Computed properties of Sc4SnC2Sb (P-6m2)

The starting structure is a calculated one from the Open Quantum Materials Database.

Structure relaxed by r2SCAN in our DFT code. Relaxed separately: PBEsol (our DFT code) and the machine-learned potential MACE-MPA-0.

Computing times, on virtual CPUs of a shared Intel Xeon server
Method | k-points | One run
r2SCAN (our DFT code) | 12×12×3 | 2.1 min on 1 CPU
r2SCAN (VASP) | 12×12×3 | not given
PBEsol (our DFT code) | 12×12×3 | 64 s on 1 CPU
r2SCAN+D3(BJ)-ATM+SOC (our DFT code) | 12×12×3 | 5 min on 1 CPU
HSE06 (our DFT code) | 10×10×3 | 2.3 min on 6 CPUs
MACE-MPA-0 | n/a | under 1 s on 1 CPU
One run is the wall time to compute the 8-atom cell from scratch, at fixed geometry with those k-points, plus any analysis of its bands, orbitals and charges, which differs between methods.

The formation energy's elemental references include diamond-cubic C. The resistivity is only the part that phonons cause in a perfect, ordered crystal, by the Boltzmann equation with harmonic phonons and no thermal expansion. In tests, half of 74 compounds measured 1.1 to 2 times r2SCAN's value, or 1.2 to 2.1 times PBEsol's, in part from their defects. A quarter measured more, carbides often several times as much, and a few about a third less than was computed. The mean over directions is the inverse of the mean conductivity, and is near a polycrystal's value.

Formation energy (eV/atom): r2SCAN gives −0.876, PBEsol gives −0.787, MACE-MPA-0 gives −0.739
Volume per atom (Å³): r2SCAN gives 18.12, PBEsol gives 17.62, MACE-MPA-0 gives 18.27
Resistivity from phonons at 300 K (mean over directions), in μΩ cm: PBEsol gives 28.9
Bulk modulus (GPa): PBEsol gives 103, MACE-MPA-0 gives 86

It has no band gap in r2SCAN, and the states at the Fermi level are mainly Sc d. It has none in HSE06 either.

At 0 K, PBEsol finds no imaginary vibration in a supercell of 400 atoms.

The crystal is hexagonal (P-6m2). Its primitive cell in extended XYZ format, in Å:
8
Lattice="3.3971 0 0 -1.6986 2.942 0 0 0 14.505" pbc="T T T"
C 1.699 0.981 3.689
C 1.699 0.981 10.816
Sc 0 0 4.873
Sc 0 0 9.632
Sc 0 1.961 2.47
Sc 0 1.961 12.035
Sn 0 0 0
Sb 0 1.961 7.252